Relaxed structures: ScBiAl2O6

One point defect at a time was put into ScBiAl2O6: Al vacancy (site 2 of 2); Sc vacancy; Bi vacancy. The perfect cell has 40 atoms. Its lattice was held, and the atoms relaxed.

A neutral Al vacancy (site 2 of 2) in ScBiAl2O6 (R3), 40-atom cell, relaxed in r2SCAN (VASP):
{"group": "R3", "cell": {"a": 10.457, "c": 13.187}, "sites": [["Al", "3a", 0, 0, 0.2809], ["Al", "9b", 0.0023, 0.5042, 0.2817], ["Al", "9b", 0.004, 0.4983, 0.7784], ["Bi", "3a", 0, 0, 0.5157], ["Bi", "9b", 0.0293, 0.5157, 0.5022], ["O", "9b", 0.0054, 0.8102, 0.0372], ["O", "9b", 0.0305, 0.8406, 0.7006], ["O", "9b", 0.034, 0.3561, 0.7106], ["O", "9b", 0.0353, 0.1711, 0.2096], ["O", "9b", 0.0476, 0.6797, 0.206], ["O", "9b", 0.1217, 0.4477, 0.2095], ["O", "9b", 0.1621, 0.1322, 0.3746], ["O", "9b", 0.171, 0.0527, 0.8793], ["Sc", "3a", 0, 0, 0.9905], ["Sc", "9b", 0.0052, 0.5016, 0.9978]]}

A neutral Al vacancy (site 2 of 2) in ScBiAl2O6 (R3), 40-atom cell, relaxed in PBEsol (VASP):
{"group": "R3", "cell": {"a": 10.449, "c": 13.173}, "sites": [["Al", "3a", 0, 0, 0.2811], ["Al", "9b", 0.002, 0.5049, 0.2821], ["Al", "9b", 0.0041, 0.4981, 0.7783], ["Bi", "3a", 0, 0, 0.5159], ["Bi", "9b", 0.0311, 0.5168, 0.5028], ["O", "9b", 0.0055, 0.811, 0.0368], ["O", "9b", 0.0285, 0.8401, 0.7003], ["O", "9b", 0.0335, 0.355, 0.7101], ["O", "9b", 0.0341, 0.1715, 0.2097], ["O", "9b", 0.0482, 0.6815, 0.2066], ["O", "9b", 0.1219, 0.4482, 0.2092], ["O", "9b", 0.1615, 0.1333, 0.3747], ["O", "9b", 0.1699, 0.0544, 0.879], ["Sc", "3a", 0, 0, 0.9909], ["Sc", "9b", 0.0052, 0.5013, 0.9977]]}

A neutral Sc vacancy in ScBiAl2O6 (R3), 40-atom cell, spin-polarized, relaxed in r2SCAN (VASP):
{"group": "R3", "cell": {"a": 10.457, "c": 13.187}, "sites": [["Al", "3a", 0, 0, 0.2879], ["Al", "3a", 0, 0, 0.7805], ["Al", "9b", 0.001, 0.5042, 0.7775], ["Al", "9b", 0.1688, 0.3422, 0.6142], ["Bi", "3a", 0, 0, 0.5202], ["Bi", "9b", 0.1658, 0.3381, 0.8371], ["O", "9b", 0.0003, 0.298, 0.0384], ["O", "9b", 0.0396, 0.8717, 0.6999], ["O", "9b", 0.0453, 0.6734, 0.2114], ["O", "9b", 0.0473, 0.1728, 0.213], ["O", "9b", 0.1218, 0.4433, 0.2099], ["O", "9b", 0.1246, 0.6793, 0.7112], ["O", "9b", 0.1599, 0.1364, 0.3764], ["O", "9b", 0.1752, 0.0492, 0.8555], ["Sc", "9b", 0.169, 0.8286, 0.3367]]}

A neutral Sc vacancy in ScBiAl2O6 (R3), 40-atom cell, spin-polarized, relaxed in PBEsol (VASP) (doubtful):
{"group": "R3", "cell": {"a": 10.449, "c": 13.173}, "sites": [["Al", "3a", 0, 0, 0.2879], ["Al", "3a", 0, 0, 0.7796], ["Al", "9b", 0.0021, 0.5049, 0.7779], ["Al", "9b", 0.1705, 0.3423, 0.6143], ["Bi", "3a", 0, 0, 0.5196], ["Bi", "9b", 0.1655, 0.3361, 0.8385], ["O", "9b", 0.0011, 0.299, 0.0369], ["O", "9b", 0.0399, 0.8724, 0.698], ["O", "9b", 0.047, 0.1744, 0.2141], ["O", "9b", 0.0473, 0.6768, 0.2129], ["O", "9b", 0.1239, 0.446, 0.2094], ["O", "9b", 0.1254, 0.6791, 0.7111], ["O", "9b", 0.1583, 0.1378, 0.3781], ["O", "9b", 0.1787, 0.0547, 0.8524], ["Sc", "9b", 0.1703, 0.8285, 0.3382]]}

A neutral Bi vacancy in ScBiAl2O6 (R3), 40-atom cell, spin-polarized, relaxed in r2SCAN (VASP):
{"group": "R3", "cell": {"a": 10.457, "c": 13.187}, "sites": [["Al", "3a", 0, 0, 0.2926], ["Al", "3a", 0, 0, 0.778], ["Al", "9b", 0.0091, 0.4993, 0.2788], ["Al", "9b", 0.175, 0.3526, 0.1119], ["Bi", "9b", 0.1706, 0.3418, 0.8419], ["O", "9b", 0.0311, 0.3593, 0.7092], ["O", "9b", 0.0348, 0.8605, 0.7111], ["O", "9b", 0.0455, 0.6681, 0.2053], ["O", "9b", 0.0482, 0.17, 0.2042], ["O", "9b", 0.1243, 0.4443, 0.2112], ["O", "9b", 0.139, 0.6748, 0.7078], ["O", "9b", 0.1578, 0.0347, 0.8787], ["O", "9b", 0.1728, 0.1411, 0.3584], ["Sc", "3a", 0, 0, 0.0049], ["Sc", "9b", 0.1672, 0.8304, 0.3278]]}

A neutral Bi vacancy in ScBiAl2O6 (R3), 40-atom cell, spin-polarized, relaxed in PBEsol (VASP):
{"group": "R3", "cell": {"a": 10.449, "c": 13.173}, "sites": [["Al", "3a", 0, 0, 0.2912], ["Al", "3a", 0, 0, 0.7786], ["Al", "9b", 0.0087, 0.4991, 0.2797], ["Al", "9b", 0.1742, 0.351, 0.1115], ["Bi", "9b", 0.1706, 0.8291, 0.8432], ["O", "9b", 0.03, 0.3575, 0.7092], ["O", "9b", 0.0332, 0.8588, 0.7115], ["O", "9b", 0.0462, 0.6681, 0.2052], ["O", "9b", 0.0494, 0.1705, 0.2033], ["O", "9b", 0.1247, 0.4441, 0.2116], ["O", "9b", 0.1397, 0.6748, 0.7073], ["O", "9b", 0.1568, 0.0338, 0.8797], ["O", "9b", 0.1739, 0.1419, 0.3569], ["Sc", "3a", 0, 0, 0.0057], ["Sc", "9b", 0.1671, 0.8303, 0.3275]]}
